Relaxed structures: CrAs

In CrAs, every Cr atom was replaced by Mn, Fe or Mo. Each began in the structure of CrAs, and the atoms and the lattice relaxed within its symmetry.

CrAs (P63/mmc), spin-polarized, unstable to distortion according to a learned potential, relaxed in PBEsol (Quantum ESPRESSO):
{"group": "P6_3/mmc", "cell": {"a": 3.584, "c": 5.534}, "sites": [["As", "2c", "1/3", "2/3", 0.25], ["Cr", "2a", 0, 0, 0]]}

FeAs (P63/mmc), spin-polarized, unstable to distortion according to a learned potential, relaxed in PBEsol (Quantum ESPRESSO):
{"group": "P6_3/mmc", "cell": {"a": 3.6, "c": 4.838}, "sites": [["As", "2c", "1/3", "2/3", 0.25], ["Fe", "2a", 0, 0, 0]]}

MoAs (P63/mmc), held on the lattice of CrAs, relaxed in PBEsol (Quantum ESPRESSO):
{"group": "P6_3/mmc", "cell": {"a": 3.584, "c": 5.534}, "sites": [["As", "2c", "1/3", "2/3", 0.25], ["Mo", "2a", 0, 0, 0]]}
